Relaxed structures: Pd2Co3NiO6

Films of Pd2Co3NiO6 with (100) faces were cut to different thicknesses. Each has the bulk's composition, and bare surfaces. Indices refer to the conventional cell of the ordered crystal (C2/m). The in-plane lattice was held at the bulk's, and all atoms relaxed.

The (100) surface of Pd2Co3NiO6 (C2/m), 7.1 Å film, relaxed in PBE (Quantum ESPRESSO):
12
Lattice="2.848 0 0 0 6.0818 0 0 0 18.8282" pbc="T T F"
O 0 3.211 6.543
Co 1.424 4.235 7.096
Pd 0 1.35 7.169
O 0 5.442 7.555
O 1.424 3.816 8.957
Ni 1.424 1.994 9.414
Co 0 5.035 9.414
O 1.424 0.173 9.871
O 0 4.629 11.274
Pd 0 2.639 11.659
Co 1.424 5.835 11.733
O 0 0.778 12.285

The (100) surface of Pd2Co3NiO6 (C2/m), 14.2 Å film, relaxed in PBE (Quantum ESPRESSO):
24
Lattice="2.848 0 0 0 6.0818 0 0 0 25.9454" pbc="T T F"
O 0 3.217 6.532
Co 1.424 4.237 7.09
Pd 0 1.352 7.157
O 0 5.448 7.558
O 1.424 3.808 8.951
Ni 1.424 1.99 9.414
Co 0 5.028 9.401
O 1.424 0.17 9.9
O 0 4.6 11.235
Pd 0 2.668 11.754
Co 1.424 5.726 11.77
O 0 0.761 12.329
O 1.424 5.222 13.616
Co 0 0.258 14.175
Pd 1.424 3.316 14.192
O 1.424 1.383 14.71
O 0 5.813 16.046
Co 1.424 0.956 16.545
Ni 0 3.994 16.532
O 0 2.175 16.995
O 1.424 0.535 18.388
Pd 1.424 4.631 18.788
Co 0 1.746 18.855
O 1.424 2.766 19.414

The (100) surface of Pd2Co3NiO6 (C2/m), 21.4 Å film, relaxed in PBE (Quantum ESPRESSO):
36
Lattice="2.848 0 0 0 6.0818 0 0 0 33.0627" pbc="T T F"
O 0 3.218 6.531
Co 1.424 4.239 7.088
Pd 0 1.354 7.156
O 0 5.449 7.555
O 1.424 3.81 8.949
Ni 1.424 1.992 9.412
Co 0 5.03 9.398
O 1.424 0.172 9.896
O 0 4.603 11.233
Pd 0 2.671 11.75
Co 1.424 5.729 11.767
O 0 0.765 12.326
O 1.424 5.225 13.611
Co 0 0.259 14.172
Pd 1.424 3.318 14.189
O 1.424 1.387 14.711
O 0 5.805 16.04
Co 1.424 0.948 16.531
Ni 0 3.989 16.531
O 0 2.172 17.023
O 1.424 0.508 18.352
Co 0 1.637 18.891
Pd 1.424 4.659 18.874
O 1.424 2.752 19.452
O 0 1.131 20.737
Co 1.424 2.249 21.296
Pd 0 5.307 21.313
O 0 3.375 21.83
O 1.424 1.724 23.166
Co 0 2.948 23.664
Ni 1.424 5.986 23.651
O 1.424 4.168 24.114
O 0 2.529 25.508
Pd 0 0.542 25.907
Co 1.424 3.738 25.974
O 0 4.759 26.532
